Crystal record: Hg6S2SeTe3 (P3m1)

This crystal was modelled from Cd6S2SeTe3 (P3m1; itself made from Cd2STe by substitution) by replacing Cd by Hg.

The geometry is from r2SCAN (VASP, 450 eV cutoff) under symmetry constraints. Values from PBEsol (VASP) and the machine-learned potential SevenNet-l3i5 follow a separate relaxation.

Computing times, on virtual CPUs of a shared Intel Xeon server
Method | k-points | One run
r2SCAN (VASP) | 7×7×1 | not given
r2SCAN (GPAW) | 7×7×1 | 3.7 min on 8 CPUs
PBEsol (VASP) | 7×7×1 | not given
LAK (VASP) | 7×7×1 | not given
mTASK (VASP) | 7×7×1 | not given
HSE06 (VASP) | 4×4×1 | not given
SevenNet-l3i5 | n/a | under 1 s on 1 CPU
One run is the wall time to compute the 12-atom cell from scratch, at fixed geometry with those k-points, plus any analysis of its bands, orbitals and charges, which differs between methods.

The formation energy's elemental references include the S8 molecule.

data_Hg6S2SeTe3
_symmetry_space_group_name_H-M 'P3m1'
_symmetry_Int_Tables_number 156
_cell_length_a 4.454
_cell_length_b 4.454
_cell_length_c 21.946
_cell_angle_alpha 90
_cell_angle_beta 90
_cell_angle_gamma 120
loop_
_atom_site_label
_atom_site_fract_x
_atom_site_fract_y
_atom_site_fract_z
S1 0 0 0.3758
S2 0 0 0.7053
Se1 0 0 0.0417
Hg1 0 0 0.1632
Hg2 0.3333 0.6667 0.002
Hg3 0 0 0.4925
Hg4 0.3333 0.6667 0.3432
Hg5 0 0 0.822
Hg6 0.3333 0.6667 0.6726
Te1 0.3333 0.6667 0.2136
Te2 0.3333 0.6667 0.5431
Te3 0.3333 0.6667 0.8728

Property | r2SCAN | PBEsol | SevenNet-l3i5
Formation energy (eV/atom) | −0.162 | −0.124 | −0.129
Volume per atom (Å³) | 31.42 | 30.59 | 32.68
Bulk modulus (GPa) | n/a | n/a | 36

It has no band gap in r2SCAN. In GPAW, r2SCAN gives a formation energy of −0.208 eV/atom.

At 0 K, SevenNet-l3i5 finds a vibration that is very soft or unstable.